Computed properties of NaBaHfNbO6 (F-43m)

This crystal was built from NaSrHfNbO6 (F-43m) by replacing Sr by Ba.

How was it computed?
Structure relaxed by r2SCAN in the program VASP. Also run on that structure: the hybrid HSE06@PBE (GPAW). Relaxed separately: PBEsol (VASP) and the machine-learned potential SevenNet-0.

Computing times, on virtual CPUs of a shared Intel Xeon server
Method | k-points | One run
r2SCAN (VASP) | 6×6×6 | not given
PBEsol (VASP) | 6×6×6 | not given
mBJ (VASP) | 6×6×6 | not given
HSE06@PBE (GPAW) | 3×3×3 | 1.7 min on 4 CPUs
SevenNet-0 | n/a | under 1 s on 1 CPU
One run is the wall time to compute the 10-atom cell from scratch, at fixed geometry with those k-points, plus any analysis of its bands, orbitals and charges, which differs between methods.

Where are the atoms?
The crystal is cubic (F-43m). Its primitive cell in POSCAR format:
NaBaHfNbO6
1.0
0 4.065 4.065
4.065 0 4.065
4.065 4.065 0
O Na Ba Nb Hf
6 1 1 1 1
Direct
0.7451 0.2549 0.2549
0.2549 0.7451 0.7451
0.2549 0.7451 0.2549
0.7451 0.2549 0.7451
0.2549 0.2549 0.7451
0.7451 0.7451 0.2549
0.25 0.25 0.25
0.75 0.75 0.75
0.5 0.5 0.5
0 0 0

Hf has 6 O at 2.07 Å; Nb has 6 O at 1.99 Å.

What does the calculation predict?
Band gap (eV): r2SCAN gives 2.93, HSE06@PBE gives 4.33, PBEsol gives 2.44
Formation energy (eV/atom): r2SCAN gives −3.256, PBEsol gives −3.054, SevenNet-0 gives −2.925
Volume per atom (Å³): r2SCAN gives 13.43, PBEsol gives 13.31, SevenNet-0 gives 13.91
Bulk modulus (GPa): PBEsol gives 182, SevenNet-0 gives 168
Harmonic-mean electron mass (m_e): r2SCAN gives 0.533, PBEsol gives 0.487
Mean electronic permittivity: PBEsol gives 5.11
Shear modulus (GPa): PBEsol gives 104, SevenNet-0 gives 81

In r2SCAN the gap is direct; the valence edge is mainly O p; the conduction edge is mainly Nb d and Hf d.

What is known of its stability?
At 0 K, PBEsol finds it unstable, with imaginary vibration at the zone centre (down to 46i cm⁻¹).